Relaxed structures: V2AlC

The crystal structure of V2AlC was changed from P63/mmc to R-3m or R3m. The composition was held, and the atoms and the lattice relaxed within each structure's symmetry.

V2AlC (P63/mmc), relaxed in PBEsol (GPAW):
{"group": "P6_3/mmc", "cell": {"a": 2.887, "c": 13.044}, "sites": [["Al", "2c", "1/3", "2/3", 0.25], ["C", "2a", 0, 0, 0], ["V", "4f", "1/3", "2/3", 0.5853]]}

V2AlC (R-3m), relaxed in PBEsol (GPAW):
{"group": "R-3m", "cell": {"a": 2.894, "c": 19.851}, "sites": [["Al", "3a", 0, 0, 0], ["C", "3b", 0, 0, 0.5], ["V", "6c", 0, 0, 0.2219]]}

V2AlC (R3m), relaxed in PBEsol (GPAW):
{"group": "R3m", "cell": {"a": 2.883, "c": 19.629}, "sites": [["Al", "3a", 0, 0, 0.5571], ["C", "3a", 0, 0, 0.3898], ["V", "3a", 0, 0, 0.7801], ["V", "3a", 0, 0, 0.9999]]}
